Relaxed structures: Al2GeS

In Al2GeS, every S atom was replaced by O, Se or Te. Each began in the structure of Al2GeS, and the atoms and the lattice relaxed within its symmetry.

Al2GeS (I-42d), relaxed in r2SCAN:
{"group": "I-42d", "cell": {"a": 5.563, "c": 11.318}, "sites": [["Al", "8d", 0.2485, 0.75, 0.125], ["Ge", "4a", 0, 0, 0], ["S", "4b", 0, 0, 0.5]]}

Al2GeS (I-42d), relaxed in PBEsol:
{"group": "I-42d", "cell": {"a": 5.557, "c": 11.294}, "sites": [["Al", "8d", 0.2493, 0.75, 0.625], ["Ge", "4a", 0, 0, 0], ["S", "4b", 0, 0, 0.5]]}

Al2GeS (I-42d), relaxed in r2SCAN+rVV10:
{"group": "I-42d", "cell": {"a": 5.548, "c": 11.291}, "sites": [["Al", "8d", 0.249, 0.75, 0.125], ["Ge", "4a", 0, 0, 0], ["S", "4b", 0, 0, 0.5]]}

Al2GeO (I-42d), unstable to distortion according to a learned potential, relaxed in r2SCAN+rVV10:
{"group": "I-42d", "cell": {"a": 4.875, "c": 10.516}, "sites": [["Al", "8d", 0.1602, 0.75, 0.625], ["Ge", "4a", 0, 0, 0], ["O", "4b", 0, 0, 0.5]]}

Al2GeSe (I-42d), relaxed in PBEsol:
{"group": "I-42d", "cell": {"a": 5.718, "c": 11.562}, "sites": [["Al", "8d", 0.2332, 0.75, 0.125], ["Ge", "4a", 0, 0, 0], ["Se", "4b", 0, 0, 0.5]]}

Al2GeSe (I-42d), relaxed in r2SCAN+rVV10:
{"group": "I-42d", "cell": {"a": 5.707, "c": 11.547}, "sites": [["Al", "8d", 0.2321, 0.75, 0.125], ["Ge", "4a", 0, 0, 0], ["Se", "4b", 0, 0, 0.5]]}

Al2GeTe (I-42d), relaxed in r2SCAN+rVV10:
{"group": "I-42d", "cell": {"a": 5.963, "c": 11.926}, "sites": [["Al", "8d", 0.207, 0.75, 0.125], ["Ge", "4a", 0, 0, 0], ["Te", "4b", 0, 0, 0.5]]}

Al2GeSe (I-42d), held on the lattice of Al2GeS, relaxed in r2SCAN:
{"group": "I-42d", "cell": {"a": 5.563, "c": 11.317}, "sites": [["Al", "8d", 0.2337, 0.75, 0.125], ["Ge", "4a", 0, 0, 0], ["Se", "4b", 0, 0, 0.5]]}

Al2GeSe (I-42d), held on the lattice of Al2GeS, relaxed in PBEsol:
{"group": "I-42d", "cell": {"a": 5.557, "c": 11.294}, "sites": [["Al", "8d", 0.2351, 0.75, 0.125], ["Ge", "4a", 0, 0, 0], ["Se", "4b", 0, 0, 0.5]]}

Al2GeSe (I-42d), held on the lattice of Al2GeS, relaxed in r2SCAN+rVV10:
{"group": "I-42d", "cell": {"a": 5.548, "c": 11.291}, "sites": [["Al", "8d", 0.2341, 0.75, 0.125], ["Ge", "4a", 0, 0, 0], ["Se", "4b", 0, 0, 0.5]]}
